SrSnV2O8 (P-3m1)

SrSnV2O8 was modelled from SrGeV2O8 (P-3) by replacing Ge by Sn.

How was it computed?
VASP relaxed the cell in r2SCAN, with PBE PAW potentials (O, V_sv, Sr_sv, Sn_d), a 520 eV cutoff, Gaussian smearing of 0.02 eV. That geometry also served for the hybrid HSE06 (VASP). A copy was also relaxed with PBEsol (VASP).

Computing times, on virtual CPUs of a shared AMD EPYC server
Method | k-points | One run
r2SCAN (VASP) | 6×6×4 | not given
r2SCAN (GPAW) | 6×6×4 | 9.5 min on 8 CPUs
PBEsol (VASP) | 6×6×4 | not given
MVS (VASP) | 6×6×4 | not given
HSEsol (VASP) | 3×3×2 | not given
HSE06 (VASP) | 3×3×2 | not given
HSE06+BSE (VASP) | 5×5×4 | not given
One run is the wall time to compute the 12-atom cell from scratch, at fixed geometry with those k-points, plus any analysis of its bands, orbitals and charges, which differs between methods. The time of a method with +BSE in its name includes its semilocal bands and screening, but not the run whose gap it borrows.

A review of the runs doubts the band gap, as the cell's symmetry or starting geometry may have kept it from a lower structure.

Where are the atoms?
{"space_group": "P-3m1 (No. 164)", "abc_angstrom": [5.57, 5.57, 6.886], "angles": [90, 90, 120], "sites": [["O", "2d", 0.6667, 0.3333, 0.0027], ["O", "6i", 0.1617, 0.3234, 0.3102], ["V", "2d", 0.3333, 0.6667, 0.2357], ["Sn", "1b", 0, 0, 0.5], ["Sr", "1a", 0, 0, 0]]}

Sr has 6 O at 2.65 Å; V has 4 O at 1.64 to 1.73 Å; Sn has 6 O at 2.04 Å.

What does the calculation predict?
Property | r2SCAN | HSE06 | PBEsol
Band gap (eV) | 3.62 | 4.79 | 3.18
Formation energy (eV/atom) | −2.589 | n/a | −2.424
Volume per atom (Å³) | 15.42 | n/a | 15.34

In r2SCAN the gap is indirect; the valence edge is mainly O p; the conduction edge is mainly V d. mBJ in the program VASP has no result, as it failed a test of convergence. Excitons were added by the Bethe-Salpeter equation (HSE06+BSE, in VASP), on r2SCAN bands moved rigidly to the gap of HSE06. In tests, such excitons' binding energies lay 10 to 90% above those of published calculations. The ions are held still. In a polar crystal their screening weakens the real binding, at times severalfold if it is well under 1 eV. The equation's k-mesh and limited bands can put its refractive index 5% off, or 10% near the absorption edge. HSE06's gap is often 1 to 3 eV too narrow in a wide-gap crystal, and about 1 eV in a thin film, which puts the excitons too low by as much, and an index up to 15% too high. In HSE06+BSE, the lowest direct exciton's binding energy is 2.08 eV, the lowest bright exciton's energy is 3.44 eV and the mean refractive index at 589 nm is 1.93. The binding energy counts from the smallest direct gap, and that exciton is dark or weak.

What is known of its stability?
At 0 K, the machine-learned potential PET-MAD-S 1.6+D3(BJ) finds it unstable, with imaginary vibration at the zone centre (down to 55i cm⁻¹).